Relaxed structures: CaCuO2

In CaCuO2, one Ca atom in 8 was replaced by Sc, Ag or Bi. All runs used one cell of 32 atoms, in which the atoms and the lattice relaxed.

CaCuO2 (P4/mmm), relaxed in SOGGA (VASP):
{"group": "P4/mmm", "cell": {"a": 3.817, "c": 3.144}, "sites": [["Ca", "1a", 0, 0, 0], ["Cu", "1d", 0.5, 0.5, 0.5], ["O", "2e", 0, 0.5, 0.5]]}

CaCuO2 (P4/mmm), relaxed in r2SCAN+D3(BJ)-ATM+SOC (our DFT code):
{"group": "P4/mmm", "cell": {"a": 3.825, "c": 3.146}, "sites": [["Ca", "1a", 0, 0, 0], ["Cu", "1d", 0.5, 0.5, 0.5], ["O", "2e", 0, 0.5, 0.5]]}

Sc substituting for Ca in CaCuO2 (P4/mmm), 1 in 8, relaxed in r2SCAN (our DFT code):
{"group": "I4/mmm", "cell": {"a": 7.675, "c": 12.478}, "sites": [["Ca", "2b", 0, 0, 0.5], ["Ca", "4c", 0, 0.5, 0], ["Ca", "4d", 0, 0.5, 0.25], ["Ca", "4e", 0, 0, 0.2495], ["Cu", "16m", 0.2494, 0.2494, 0.1222], ["O", "16n", 0, 0.2376, 0.1148], ["O", "16n", 0, 0.2535, 0.372], ["Sc", "2a", 0, 0, 0]]}

Sc substituting for Ca in CaCuO2 (P4/mmm), 1 in 8, relaxed in PBEsol (our DFT code):
{"group": "I4/mmm", "cell": {"a": 7.642, "c": 12.423}, "sites": [["Ca", "2b", 0, 0, 0.5], ["Ca", "4c", 0, 0.5, 0], ["Ca", "4d", 0, 0.5, 0.25], ["Ca", "4e", 0, 0, 0.2493], ["Cu", "16m", 0.2495, 0.2495, 0.1219], ["O", "16n", 0, 0.2369, 0.1148], ["O", "16n", 0, 0.2537, 0.372], ["Sc", "2a", 0, 0, 0]]}

Sc substituting for Ca in CaCuO2 (P4/mmm), 1 in 8, relaxed in SOGGA (VASP):
{"group": "I4/mmm", "cell": {"a": 7.642, "c": 12.401}, "sites": [["Ca", "2b", 0, 0, 0.5], ["Ca", "4c", 0, 0.5, 0], ["Ca", "4d", 0, 0.5, 0.25], ["Ca", "4e", 0, 0, 0.2494], ["Cu", "16m", 0.2495, 0.2495, 0.1217], ["O", "16n", 0, 0.2369, 0.1149], ["O", "16n", 0, 0.2536, 0.3721], ["Sc", "2a", 0, 0, 0]]}

Sc substituting for Ca in CaCuO2 (P4/mmm), 1 in 8, relaxed in r2SCAN+D3(BJ)-ATM+SOC (our DFT code):
{"group": "I4/mmm", "cell": {"a": 7.658, "c": 12.407}, "sites": [["Ca", "2b", 0, 0, 0.5], ["Ca", "4c", 0, 0.5, 0], ["Ca", "4d", 0, 0.5, 0.25], ["Ca", "4e", 0, 0, 0.2497], ["Cu", "16m", 0.2494, 0.2494, 0.1223], ["O", "16n", 0, 0.2377, 0.115], ["O", "16n", 0, 0.2534, 0.3721], ["Sc", "2a", 0, 0, 0]]}

Sc substituting for Ca in CaCuO2 (P4/mmm), 1 in 8, relaxed in HSE06 (our DFT code):
{"group": "I4/mmm", "cell": {"a": 7.693, "c": 12.521}, "sites": [["Ca", "2b", 0, 0, 0.5], ["Ca", "4c", 0, 0.5, 0], ["Ca", "4d", 0, 0.5, 0.25], ["Ca", "4e", 0, 0, 0.2496], ["Cu", "16m", 0.2491, 0.2491, 0.1221], ["O", "16n", 0, 0.237, 0.1142], ["O", "16n", 0, 0.2535, 0.3717], ["Sc", "2a", 0, 0, 0]]}

Ag substituting for Ca in CaCuO2 (P4/mmm), 1 in 8, relaxed in r2SCAN (our DFT code):
{"group": "I4/mmm", "cell": {"a": 7.627, "c": 12.832}, "sites": [["Ag", "2a", 0, 0, 0], ["Ca", "2b", 0, 0, 0.5], ["Ca", "4c", 0, 0.5, 0], ["Ca", "4d", 0, 0.5, 0.25], ["Ca", "4e", 0, 0, 0.2471], ["Cu", "16m", 0.2488, 0.2488, 0.123], ["O", "16n", 0, 0.2488, 0.3785], ["O", "16n", 0, 0.2573, 0.1338]]}

Ag substituting for Ca in CaCuO2 (P4/mmm), 1 in 8, relaxed in PBEsol (our DFT code):
{"group": "I4/mmm", "cell": {"a": 7.596, "c": 12.757}, "sites": [["Ag", "2a", 0, 0, 0], ["Ca", "2b", 0, 0, 0.5], ["Ca", "4c", 0, 0.5, 0], ["Ca", "4d", 0, 0.5, 0.25], ["Ca", "4e", 0, 0, 0.2472], ["Cu", "16m", 0.2484, 0.2484, 0.1204], ["O", "16n", 0, 0.2486, 0.3784], ["O", "16n", 0, 0.2578, 0.1338]]}

Ag substituting for Ca in CaCuO2 (P4/mmm), 1 in 8, relaxed in SOGGA (VASP):
{"group": "I4/mmm", "cell": {"a": 7.597, "c": 12.712}, "sites": [["Ag", "2a", 0, 0, 0], ["Ca", "2b", 0, 0, 0.5], ["Ca", "4c", 0, 0.5, 0], ["Ca", "4d", 0, 0.5, 0.25], ["Ca", "4e", 0, 0, 0.247], ["Cu", "16m", 0.2484, 0.2484, 0.1198], ["O", "16n", 0, 0.2486, 0.3781], ["O", "16n", 0, 0.2577, 0.1331]]}

Ag substituting for Ca in CaCuO2 (P4/mmm), 1 in 8, relaxed in r2SCAN+D3(BJ)-ATM+SOC (our DFT code):
{"group": "I4/mmm", "cell": {"a": 7.611, "c": 12.754}, "sites": [["Ag", "2a", 0, 0, 0], ["Ca", "2b", 0, 0, 0.5], ["Ca", "4c", 0, 0.5, 0], ["Ca", "4d", 0, 0.5, 0.25], ["Ca", "4e", 0, 0, 0.2471], ["Cu", "16m", 0.2488, 0.2488, 0.1229], ["O", "16n", 0, 0.2488, 0.3784], ["O", "16n", 0, 0.2573, 0.1336]]}

Ag substituting for Ca in CaCuO2 (P4/mmm), 1 in 8, relaxed in HSE06 (our DFT code):
{"group": "I4/mmm", "cell": {"a": 7.643, "c": 12.896}, "sites": [["Ag", "2a", 0, 0, 0], ["Ca", "2b", 0, 0, 0.5], ["Ca", "4c", 0, 0.5, 0], ["Ca", "4d", 0, 0.5, 0.25], ["Ca", "4e", 0, 0, 0.2462], ["Cu", "16m", 0.2494, 0.2494, 0.1247], ["O", "16n", 0, 0.2492, 0.3788], ["O", "16n", 0, 0.2569, 0.1343]]}

Bi substituting for Ca in CaCuO2 (P4/mmm), 1 in 8, relaxed in r2SCAN (our DFT code):
{"group": "I4/mmm", "cell": {"a": 7.723, "c": 12.701}, "sites": [["Bi", "2a", 0, 0, 0], ["Ca", "2b", 0, 0, 0.5], ["Ca", "4c", 0, 0.5, 0], ["Ca", "4d", 0, 0.5, 0.25], ["Ca", "4e", 0, 0, 0.2536], ["Cu", "16m", 0.2486, 0.2486, 0.3728], ["O", "16n", 0, 0.2494, 0.1249], ["O", "16n", 0, 0.2505, 0.3743]]}

Bi substituting for Ca in CaCuO2 (P4/mmm), 1 in 8, relaxed in PBEsol (our DFT code):
{"group": "I4/mmm", "cell": {"a": 7.689, "c": 12.648}, "sites": [["Bi", "2a", 0, 0, 0], ["Ca", "2b", 0, 0, 0.5], ["Ca", "4c", 0, 0.5, 0], ["Ca", "4d", 0, 0.5, 0.25], ["Ca", "4e", 0, 0, 0.2535], ["Cu", "16m", 0.2486, 0.2486, 0.3724], ["O", "16n", 0, 0.2497, 0.1252], ["O", "16n", 0, 0.2506, 0.3743]]}

Bi substituting for Ca in CaCuO2 (P4/mmm), 1 in 8, relaxed in SOGGA (VASP):
{"group": "I4/mmm", "cell": {"a": 7.688, "c": 12.619}, "sites": [["Bi", "2a", 0, 0, 0], ["Ca", "2b", 0, 0, 0.5], ["Ca", "4c", 0, 0.5, 0], ["Ca", "4d", 0, 0.5, 0.25], ["Ca", "4e", 0, 0, 0.2533], ["Cu", "16m", 0.2487, 0.2487, 0.3726], ["O", "16n", 0, 0.2495, 0.1252], ["O", "16n", 0, 0.2507, 0.3744]]}

Bi substituting for Ca in CaCuO2 (P4/mmm), 1 in 8, relaxed in r2SCAN+D3(BJ)-ATM+SOC (our DFT code):
{"group": "I4/mmm", "cell": {"a": 7.706, "c": 12.634}, "sites": [["Bi", "2a", 0, 0, 0], ["Ca", "2b", 0, 0, 0.5], ["Ca", "4c", 0, 0.5, 0], ["Ca", "4d", 0, 0.5, 0.25], ["Ca", "4e", 0, 0, 0.2534], ["Cu", "16m", 0.2486, 0.2486, 0.3726], ["O", "16n", 0, 0.2498, 0.1254], ["O", "16n", 0, 0.2505, 0.3744]]}

Bi substituting for Ca in CaCuO2 (P4/mmm), 1 in 8, relaxed in HSE06 (our DFT code):
{"group": "I4/mmm", "cell": {"a": 7.742, "c": 12.735}, "sites": [["Bi", "2a", 0, 0, 0], ["Ca", "2b", 0, 0, 0.5], ["Ca", "4c", 0, 0.5, 0], ["Ca", "4d", 0, 0.5, 0.25], ["Ca", "4e", 0, 0, 0.2536], ["Cu", "16m", 0.2488, 0.2488, 0.3736], ["O", "16n", 0, 0.2487, 0.124], ["O", "16n", 0, 0.2505, 0.374]]}
